Crystal record: TiVCrMn (P4mm)

The starting structure is a calculated one from the Alexandria database (agm005210179).

We optimised the atoms and lattice with plane-wave r2SCAN in our DFT code, keeping the symmetry. We then ran the hybrid HSE06 (our DFT code) on the result. For comparison we relaxed it with PBEsol (our DFT code) and the machine-learned potential SevenNet-0.

Computing times, on virtual CPUs of a shared AMD EPYC server
Method | k-points | One run
r2SCAN (our DFT code) | 12×12×6 | 38 s on 1 CPU
r2SCAN (VASP) | 12×12×6 | not given
PBEsol (our DFT code) | 12×12×6 | 25 s on 1 CPU
r2SCAN (our DFT code, second run) | 12×12×6 | 30 s on 1 CPU
HSE06 (our DFT code) | 11×11×6 | 56 s on 4 CPUs
HSE12s (our DFT code) | 11×11×6 | 61 s on 4 CPUs
SevenNet-0 | n/a | under 1 s on 1 CPU
One run is the wall time to compute the 4-atom cell from scratch, at fixed geometry with those k-points, plus any analysis of its bands, orbitals and charges, which differs between methods.

The properties listed below are for a state with no moment on Cr or Mn. The formation energy's elemental references include antiferromagnetic fcc Mn. The Fermi velocity is from interpolated bands, which at times puts it 10 to 20% too low. HSE06 tends to make a metal's bands too wide and its moments too large, so a GGA is often nearer to measurement. The density of states is a broadened average over interpolated bands, and can be 20% or more from the value at the Fermi level itself. A review of the runs doubts the density of states from r2SCAN (our DFT code), r2SCAN (our DFT code, second run), HSE06 (our DFT code) and HSE12s (our DFT code), as a missing or small moment may come from starting with too little spin, or none.

Property | Method and value
Formation energy (eV/atom) | r2SCAN gives 0.021, PBEsol gives −0.160, SevenNet-0 gives −0.203
Volume per atom (Å³) | r2SCAN gives 12.60, PBEsol gives 12.32, SevenNet-0 gives 12.70
Bulk modulus (GPa) | PBEsol gives 216
Density of states at E_F (states/eV per atom) | r2SCAN gives 0.95, HSE06 gives 0.74, PBEsol gives 0.94
Shear modulus (GPa) | PBEsol gives 81
Debye temperature from elasticity (K) | PBEsol gives 493
Highest phonon at Γ (cm⁻¹) | PBEsol gives 341, SevenNet-0 gives 252
Mean Fermi velocity (10⁵ m/s) | r2SCAN gives 4.0, HSE06 gives 5.1, PBEsol gives 4.1

It has no band gap in r2SCAN, and the states at the Fermi level are mainly Cr d and Mn d. It has none in HSE06 or HSE12s either.

At 0 K, PBEsol finds no imaginary vibration at the zone centre, though SevenNet-0 finds it unstable against strain. In r2SCAN it is unstable against its elements.

The crystal is tetragonal (P4mm). Its primitive cell in POSCAR format:
TiVCrMn
1.0
0 -2.9159 0
-2.9159 0 0
0 0 -5.9254
Ti V Cr Mn
1 1 1 1
Direct
0 0 0.9993
0 0 0.5082
0.5 0.5 0.2659
0.5 0.5 0.7409